Crystal record: RhCo3Ni2Cu6 (I4/mmm)

RhCo3Ni2Cu6 was built from RhCo3Ni2Al6 (I4/mmm; itself made from NiAl by substitution) by replacing Al by Cu.

Our DFT code relaxed the cell in PBEsol, with our DFT code's soft PAW datasets, plane waves to 420 eV, Gaussian smearing of 0.1 eV. A copy was also relaxed with the hybrid HSE06 (our DFT code) and the machine-learned potential MACE-MPA-0.

Computing times, on virtual CPUs of a shared AMD EPYC server
Method | k-points | One run
PBEsol (our DFT code) | 7×7×7 | 1.9 min on 1 CPU
mBEEF (VASP) | 7×7×7 | not given
r2SCAN (our DFT code) | 7×7×7 | 2 min on 1 CPU
HSE06 (our DFT code) | 7×7×7 | 3 min on 16 CPUs
HISS (our DFT code) | 7×7×7 | 3.6 min on 16 CPUs
MACE-MPA-0 | n/a | under 1 s on 1 CPU
One run is the wall time to compute the 12-atom cell from scratch, at fixed geometry with those k-points, plus any analysis of its bands, orbitals and charges, which differs between methods.

The cell's proportions changed by 47% as it relaxed. HSE06 tends to make a metal's bands too wide and its moments too large, so a GGA is often nearer to measurement. Bulk RhCo3Ni2Cu6 was computed with parallel spins. At its relaxed geometry under PBEsol, the lower of two antiparallel starts ends within 15 meV per magnetic atom, so the true order is left open.

Formation energy (eV/atom): PBEsol gives 0.155, MACE-MPA-0 gives 0.137
Spin moment per atom (μB): PBEsol gives 0.56, HSE06 gives 0.82
Volume per atom (Å³): PBEsol gives 11.20, MACE-MPA-0 gives 11.86
Bulk modulus (GPa): PBEsol gives 199, MACE-MPA-0 gives 161

It has no band gap in PBEsol. It has none in HSE06 or HISS either.

At 0 K, r2SCAN in our DFT code finds it unstable against strain. In PBEsol it is unstable against its elements.

{"space_group": "I4/mmm (No. 139)", "abc_angstrom": [3.515, 3.515, 21.76], "angles": [90, 90, 90], "sites": [["Cu", "8g", 0, 0.5, 0.0871], ["Cu", "4d", 0, 0.5, 0.25], ["Co", "4e", 0, 0, 0.3312], ["Co", "2b", 0, 0, 0.5], ["Ni", "4e", 0, 0, 0.1686], ["Rh", "2a", 0, 0, 0]]}